Crystal record: BaHfSe3 (R-3c)

This crystal was built from BaHfS3 (R-3c) by replacing S by Se.

Method
Our DFT code relaxed the cell in HSE06, with our DFT code's soft PAW datasets, plane waves to 420 eV, Gaussian smearing of 0.02 eV. That geometry also served for r2SCAN+SOC (our DFT code). A copy was also relaxed with r2SCAN (our DFT code) and the machine-learned potential MACE-MPA-0.

Computing times, on virtual CPUs of a shared AMD EPYC server
Method | k-points | One run
HSE06 (our DFT code) | 4×4×4 | 65 s on 4 CPUs
HSE06 (VASP) | 3×3×3 | not given
r2SCAN (our DFT code) | 4×4×4 | 51 s on 1 CPU
r2SCAN+SOC (our DFT code) | 4×4×4 | 69 s on 2 CPUs
SCAN+rVV10 (VASP) | 4×4×4 | not given
SOGGA11-X (VASP) | 3×3×3 | not given
MACE-MPA-0 | n/a | under 1 s on 1 CPU
One run is the wall time to compute the 10-atom cell from scratch, at fixed geometry with those k-points, plus any analysis of its bands, orbitals and charges, which differs between methods. Semilocal runs correct the energies, forces and stresses of HSE06 (VASP) for a coarse k-mesh, and a single run's time leaves them out.

A machine-learned potential finds that this structure, once disturbed, distorts and gains at least 7 meV per atom.

Structure
{"space_group": "R-3c (No. 167, hexagonal axes)", "abc_angstrom": [7.431, 7.431, 17.623], "angles": [90, 90, 120], "sites": [["Se", "18e", 0, 0.4362, 0.25], ["Ba", "6a", 0, 0, 0.25], ["Hf", "6b", 0, 0, 0]]}

Hf has 6 Se at 2.64 Å.

Properties
Band gap (eV): HSE06 gives 1.48, r2SCAN gives 1.13, r2SCAN+SOC gives 0.95
Formation energy (eV/atom): HSE06 gives −1.815, r2SCAN gives −1.885, MACE-MPA-0 gives −1.607
Volume per atom (Å³): HSE06 gives 28.09, r2SCAN gives 28.14, MACE-MPA-0 gives 28.30
Harmonic-mean hole mass (m_e): r2SCAN gives 0.26
Highest TO phonon at Γ (cm⁻¹): MACE-MPA-0 gives 234

In HSE06 the gap is direct; the valence edge is mainly Se p; the conduction edge is mainly Hf d. SOGGA11-X typically makes a semiconductor's gap 1.6 eV too wide. The hybrid SOGGA11-X in the program VASP disagrees on the band gap, giving 3.02 eV.

Stability
At 0 K, PBEsol in our DFT code finds a vibration that is very soft or unstable.